Relaxed structures: TiPdSi2

Biaxial strain was applied to TiPdSi2 in the (100) plane. Positive strain is tensile. Indices refer to the conventional cell of the ordered crystal (P21/m). The atoms and the rest of the lattice relaxed, so that the only stress is the imposed one.

TiPdSi2 (P21/m), relaxed in LDA (SIESTA):
{"group": "P2_1/m", "cell": {"a": 4.844, "b": 3.489, "c": 6.828, "beta": 93.36}, "sites": [["Pd", "2e", 0.1199, 0.75, 0.1674], ["Si", "2e", 0.1353, 0.25, 0.4367], ["Si", "2e", 0.3516, 0.25, 0.9583], ["Ti", "2e", 0.3771, 0.75, 0.6802]]}

TiPdSi2 (P21/m), -1.2% biaxial strain in the (100) plane, relaxed in PBEsol (VASP):
{"group": "P2_1/m", "cell": {"a": 4.942, "b": 3.48, "c": 6.778, "beta": 93.89}, "sites": [["Pd", "2e", 0.1152, 0.75, 0.1655], ["Si", "2e", 0.1327, 0.25, 0.435], ["Si", "2e", 0.3514, 0.25, 0.9595], ["Ti", "2e", 0.3798, 0.75, 0.6772]]}

TiPdSi2 (P21/m), -1.2% biaxial strain in the (100) plane, relaxed in LDA (SIESTA):
{"group": "P2_1/m", "cell": {"a": 4.913, "b": 3.447, "c": 6.746, "beta": 93.85}, "sites": [["Pd", "2e", 0.1153, 0.75, 0.1657], ["Si", "2e", 0.1335, 0.25, 0.4356], ["Si", "2e", 0.3519, 0.25, 0.9584], ["Ti", "2e", 0.3802, 0.75, 0.6772]]}

TiPdSi2 (P21/m), +1.2% biaxial strain in the (100) plane, relaxed in PBEsol (VASP):
{"group": "P2_1/m", "cell": {"a": 4.8, "b": 3.564, "c": 6.943, "beta": 92.7}, "sites": [["Pd", "2e", 0.1253, 0.75, 0.1694], ["Si", "2e", 0.1369, 0.25, 0.4381], ["Si", "2e", 0.3499, 0.25, 0.96], ["Ti", "2e", 0.3732, 0.75, 0.6836]]}

TiPdSi2 (P21/m), +1.2% biaxial strain in the (100) plane, relaxed in LDA (SIESTA):
{"group": "P2_1/m", "cell": {"a": 4.778, "b": 3.531, "c": 6.91, "beta": 92.81}, "sites": [["Pd", "2e", 0.1244, 0.75, 0.1699], ["Si", "2e", 0.1374, 0.25, 0.4386], ["Si", "2e", 0.3504, 0.25, 0.9591], ["Ti", "2e", 0.3739, 0.75, 0.6835]]}

TiPdSi2 (P21/m), +2.4% biaxial strain in the (100) plane, relaxed in PBEsol (VASP):
{"group": "P2_1/m", "cell": {"a": 4.735, "b": 3.606, "c": 7.025, "beta": 92.05}, "sites": [["Pd", "2e", 0.1302, 0.75, 0.1723], ["Si", "2e", 0.1393, 0.25, 0.4409], ["Si", "2e", 0.3478, 0.25, 0.9614], ["Ti", "2e", 0.3697, 0.75, 0.687]]}

TiPdSi2 (P21/m), +2.4% biaxial strain in the (100) plane, relaxed in LDA (SIESTA):
{"group": "P2_1/m", "cell": {"a": 4.713, "b": 3.572, "c": 6.992, "beta": 92.23}, "sites": [["Pd", "2e", 0.1289, 0.75, 0.1729], ["Si", "2e", 0.1397, 0.25, 0.4413], ["Si", "2e", 0.3484, 0.25, 0.9606], ["Ti", "2e", 0.3706, 0.75, 0.6868]]}

TiPdSi2 (P21/m), +2.4% biaxial strain in the (100) plane, other dimensions held, relaxed in PBEsol (VASP):
{"group": "P2_1/m", "cell": {"a": 4.869, "b": 3.606, "c": 7.025, "beta": 93.4}, "sites": [["Pd", "2e", 0.1232, 0.75, 0.1672], ["Si", "2e", 0.1344, 0.25, 0.4357], ["Si", "2e", 0.3512, 0.25, 0.9595], ["Ti", "2e", 0.3753, 0.75, 0.6831]]}

TiPdSi2 (P21/m), +2.4% biaxial strain in the (100) plane, other dimensions held, relaxed in LDA (SIESTA):
{"group": "P2_1/m", "cell": {"a": 4.844, "b": 3.572, "c": 6.992, "beta": 93.43}, "sites": [["Pd", "2e", 0.1229, 0.75, 0.1676], ["Si", "2e", 0.1351, 0.25, 0.4363], ["Si", "2e", 0.3516, 0.25, 0.9586], ["Ti", "2e", 0.3757, 0.75, 0.6831]]}
